Relaxed structures: CaCdC2O6

In CaCdC2O6, one C atom in 8 was replaced by B, Si or Ga. All runs used one cell of 40 atoms, in which the atoms and the lattice relaxed.

B substituting for C in CaCdC2O6 (R-3), 1 in 8, spin-polarized, relaxed in PBEsol (VASP):
{"group": "R3", "cell": {"a": 9.972, "c": 16.547}, "sites": [["B", "3a", 0, 0, 0.7457], ["C", "3a", 0, 0, 0.2542], ["C", "9b", 0.0002, 0.5033, 0.7474], ["C", "9b", 0.1647, 0.8308, 0.5857], ["Ca", "3a", 0, 0, 0.5002], ["Ca", "9b", 0.0005, 0.4979, 0.4999], ["Cd", "3a", 0, 0, 0.9995], ["Cd", "9b", 0.1644, 0.3351, 0.3341], ["O", "9b", 0.0002, 0.6331, 0.7476], ["O", "9b", 0.0021, 0.8712, 0.2533], ["O", "9b", 0.0352, 0.831, 0.5837], ["O", "9b", 0.0396, 0.3343, 0.585], ["O", "9b", 0.0404, 0.2032, 0.0825], ["O", "9b", 0.1374, 0.0001, 0.7471], ["O", "9b", 0.1643, 0.7009, 0.5864], ["O", "9b", 0.1703, 0.4631, 0.0808]]}

Si substituting for C in CaCdC2O6 (R-3), 1 in 8, relaxed in PBEsol (VASP):
{"group": "R3", "cell": {"a": 10.07, "c": 16.45}, "sites": [["C", "3a", 0, 0, 0.2537], ["C", "9b", 0.0004, 0.5095, 0.7471], ["C", "9b", 0.1634, 0.8301, 0.5858], ["Ca", "3a", 0, 0, 0.5004], ["Ca", "9b", 0.1678, 0.3448, 0.8334], ["Cd", "3a", 0, 0, 0.9964], ["Cd", "9b", 0.0073, 0.4977, 0.0001], ["O", "9b", 0.0046, 0.8741, 0.2526], ["O", "9b", 0.029, 0.6954, 0.0807], ["O", "9b", 0.0357, 0.8325, 0.5869], ["O", "9b", 0.0426, 0.3358, 0.5849], ["O", "9b", 0.0479, 0.2033, 0.0821], ["O", "9b", 0.1565, 0.0005, 0.7496], ["O", "9b", 0.161, 0.7, 0.5838], ["O", "9b", 0.1759, 0.4616, 0.0807], ["Si", "3a", 0, 0, 0.7466]]}

Ga substituting for C in CaCdC2O6 (R-3), 1 in 8, relaxed in PBEsol (VASP):
{"group": "R3", "cell": {"a": 10.111, "c": 16.524}, "sites": [["C", "3a", 0, 0, 0.2558], ["C", "9b", 0.0013, 0.5134, 0.7473], ["C", "9b", 0.1634, 0.8286, 0.5854], ["Ca", "3a", 0, 0, 0.5007], ["Ca", "9b", 0.1652, 0.3428, 0.833], ["Cd", "3a", 0, 0, 0.9966], ["Cd", "9b", 0.0072, 0.4958, 0.0003], ["Ga", "3a", 0, 0, 0.7434], ["O", "9b", 0.0021, 0.6416, 0.7462], ["O", "9b", 0.0053, 0.8749, 0.2547], ["O", "9b", 0.0362, 0.8307, 0.5841], ["O", "9b", 0.045, 0.3375, 0.5847], ["O", "9b", 0.0515, 0.2033, 0.0835], ["O", "9b", 0.1601, 0.4922, 0.4156], ["O", "9b", 0.1607, 0.6989, 0.5856], ["O", "9b", 0.181, 0.4609, 0.0809]]}
